Relaxed structures: Bi2O2Se

Shear strain was applied to Bi2O2Se between [100] and [001]. The strain is the decrease of the right angle between them, in hundredths of a radian. Only the atoms relaxed in the strained cells.

Bi2O2Se (I4/mmm), +1.5% shear strain between [100] and [001], relaxed in PBE (Quantum ESPRESSO):
{"group": "C2/m", "cell": {"a": 12.944, "b": 3.925, "c": 3.925, "beta": 106.79}, "sites": [["Bi", "4i", 0.147, 0.5, 0.6546], ["O", "4i", 0.25, 0.5, 0.2492], ["Se", "2a", 0, 0, 0]]}

Bi2O2Se (I4/mmm), +3% shear strain between [100] and [001], relaxed in PBE (Quantum ESPRESSO):
{"group": "C2/m", "cell": {"a": 12.889, "b": 3.925, "c": 3.925, "beta": 106.0}, "sites": [["Bi", "4i", 0.147, 0.5, 0.6618], ["O", "4i", 0.2499, 0.5, 0.2484], ["Se", "2a", 0, 0, 0]]}

Bi2O2Se (I4/mmm), +4.5% shear strain between [100] and [001], relaxed in PBE (Quantum ESPRESSO):
{"group": "C2/m", "cell": {"a": 12.834, "b": 3.925, "c": 3.926, "beta": 105.21}, "sites": [["Bi", "4i", 0.147, 0.5, 0.6691], ["O", "4i", 0.2498, 0.5, 0.2474], ["Se", "2a", 0, 0, 0]]}
